Relaxed structures: SrSi2

Films of SrSi2 with (110) faces were cut to different thicknesses. Each has the bulk's composition, and bare surfaces. The in-plane lattice was held at the bulk's, and all atoms relaxed.

The (110) surface of SrSi2 (I41/amd), 4.7 Å film, relaxed in PBE (Quantum ESPRESSO):
9
Lattice="7.5982 0.0017 0 -2.6198 5.7384 0 0 0 16.1574" pbc="T T F"
Sr 0 0 6.408
Si 5.268 2.329 6.724
Si -0.29 3.411 6.724
Sr 3.799 0.001 8.079
Si 1.399 2.372 8.079
Si 3.579 3.368 8.079
Si 1.078 0.416 9.434
Si 3.901 5.324 9.434
Sr -1.31 2.869 9.749

The (110) surface of SrSi2 (I41/amd), 6.3 Å film, relaxed in PBE (Quantum ESPRESSO):
12
Lattice="7.5982 0.0017 0 -2.6198 5.7384 0 0 0 17.7361" pbc="T T F"
Sr 0 0 6.475
Si 5.244 2.367 6.636
Si -0.266 3.373 6.636
Sr 3.799 0.001 8.004
Si 1.393 2.404 8.088
Si 3.586 3.336 8.088
Si 1.097 0.466 9.648
Si 3.882 5.274 9.648
Sr -1.31 2.869 9.732
Si 4.843 0.505 11.1
Si 0.135 5.235 11.1
Sr 2.489 2.87 11.262

The (110) surface of SrSi2 (I41/amd), 7.9 Å film, relaxed in PBE (Quantum ESPRESSO):
15
Lattice="7.5982 0.0017 0 -2.6198 5.7384 0 0 0 19.3148" pbc="T T F"
Sr 0 0 6.485
Si 5.242 2.384 6.62
Si -0.264 3.356 6.62
Sr 3.799 0.001 8.055
Si 1.425 2.379 8.051
Si 3.553 3.361 8.051
Si 1.073 0.49 9.657
Sr -1.31 2.869 9.657
Si 3.905 5.25 9.657
Si 4.867 0.483 11.264
Sr 2.489 2.87 11.26
Si 0.111 5.257 11.264
Si 5.235 2.399 12.695
Si -0.257 3.341 12.695
Sr 0 0 12.829
